Crystal record: ZrTiW2Si2 (P4mm)

This crystal was derived from ZrTaSi (P4/nmm) by replacing 50% of the Zr by Ti in an ordered pattern, then replacing Ta by W.

Our DFT code relaxed the cell in r2SCAN, with our DFT code's soft PAW datasets, plane waves to 500 eV, Gaussian smearing of 0.1 eV. A copy was also relaxed with the machine-learned potential PET-MAD-S 1.6 and r2SCAN-L (VASP).

Computing times, on virtual CPUs of a shared AMD EPYC server
Method | k-points | One run
r2SCAN (our DFT code) | 11×11×6 | 52 s on 1 CPU
r2SCAN (VASP) | 11×11×6 | not given
r2SCAN-L (VASP) | 11×11×6 | not given
revTPSS (VASP) | 11×11×6 | not given
HSE06 (our DFT code) | 9×9×5 | 51 s on 4 CPUs
PET-MAD-S 1.6 | n/a | 1.1 s on 1 CPU
PBEsol+DMFT (w2dynamics) | 12×12×6 | not given
One run is the wall time to compute the 6-atom cell from scratch, at fixed geometry with those k-points, plus any analysis of its bands, orbitals and charges, which differs between methods. DMFT's k-points and times are for primitive cells, which can have fewer atoms, and one run covers its bands and all the iterations of its loop.

A machine-learned potential finds that this structure, once disturbed, distorts and gains at least 7 meV per atom. r2SCAN-L is an orbital-free form of r2SCAN, which takes the density's Laplacian in place of the kinetic energy density. The density of states is a broadened average over interpolated bands, and can be 20% or more from the value at the Fermi level itself.

Formation energy (eV/atom): r2SCAN gives −0.491, PET-MAD-S 1.6 gives −0.522, r2SCAN-L gives −0.424
Volume per atom (Å³): r2SCAN gives 16.44, PET-MAD-S 1.6 gives 16.38, r2SCAN-L gives 16.53
Density of states at E_F (states/eV per atom): r2SCAN gives 0.60, r2SCAN-L gives 0.65
Highest phonon at Γ (cm⁻¹): r2SCAN gives 398, PET-MAD-S 1.6 gives 411

It has no band gap in r2SCAN, and the states at the Fermi level are mainly Ti d and W d. It has none in HSE06 either. Dynamical mean-field theory (PBEsol+DMFT in w2dynamics; U = 3.7 eV and J = 0.57 eV on Ti d) describes the paramagnet at 600 K. Such results depend on U and J. The paramagnet is a Fermi liquid. It has a mass enhancement of 1.1 and no large unscreened d moment.

At 0 K, r2SCAN finds no imaginary vibration at the zone centre, though PBEsol in our DFT code finds it unstable against strain.

{"space_group": "P4mm (No. 99)", "abc_angstrom": [3.727, 3.727, 7.101], "angles": [90, 90, 90], "sites": [["Si", "1b", 0.5, 0.5, 0.7348], ["Si", "1a", 0, 0, 0.2656], ["Ti", "1b", 0.5, 0.5, 0.3528], ["Zr", "1a", 0, 0, 0.6414], ["W", "2c", 0, 0.5, 0.0027]]}